La5YAu4Zn2 (I4mm)

This crystal was derived from Y3Au2Zn (P4/mmm) by replacing 83.3% of the Y by La in an ordered pattern.

Our DFT code relaxed the cell in r2SCAN, with our DFT code's soft PAW datasets, plane waves to 500 eV, Gaussian smearing of 0.1 eV. That geometry also served for TASK (VASP). A copy was also relaxed with PBEsol (our DFT code) and the machine-learned potential MACE-MPA-0.

Computing times, on virtual CPUs of a shared AMD EPYC server
Method | k-points | One run
r2SCAN (our DFT code) | 6×6×6 | 2.7 min on 1 CPU
PBEsol (our DFT code) | 6×6×6 | 88 s on 1 CPU
TASK (VASP) | 6×6×6 | not given
r2SCAN+SOC (our DFT code) | 6×6×6 | 97 s on 4 CPUs
MACE-MPA-0 | n/a | under 1 s on 1 CPU
One run is the wall time to compute the 12-atom cell from scratch, at fixed geometry with those k-points, plus any analysis of its bands, orbitals and charges, which differs between methods.

TASK is a meta-GGA for band gaps, whose exchange depends strongly on the kinetic energy density, with LDA correlation. The density of states is a broadened average over interpolated bands, and can be 20% or more from the value at the Fermi level itself.

Tetragonal, I4mm (No. 107), with a = 5.291 Å, c = 22.343 Å
Zn 4b (0, 1/2, 0.2453)
La 2a (0, 0, 0.0001), 2a (0, 0, 0.5019), 2a (0, 0, 0.1687), 2a (0, 0, 0.3340), 2a (0, 0, 0.8273)
Y 2a (0, 0, 0.6654)
Au 4b (0, 1/2, 0.0912), 4b (0, 1/2, 0.4148)

At 0 K, r2SCAN finds no imaginary vibration at the zone centre. Its r2SCAN energy of mixing from Y3Au2Zn and La3Au2Zn in the P4/mmm structure is +7 meV/atom.

Formation energy (eV/atom): r2SCAN gives −0.683, PBEsol gives −0.598, MACE-MPA-0 gives −0.640
Volume per atom (Å³): r2SCAN gives 26.07, PBEsol gives 24.93, MACE-MPA-0 gives 26.34
Bulk modulus (GPa): PBEsol gives 68, MACE-MPA-0 gives 58
Density of states within 0.4 eV of E_F (states/eV per atom): r2SCAN gives 0.81, PBEsol gives 0.89, TASK gives 0.64
Shear modulus (GPa): PBEsol gives 22, MACE-MPA-0 gives 20
Debye temperature from elasticity (K): PBEsol gives 176, MACE-MPA-0 gives 167

It has no band gap in r2SCAN.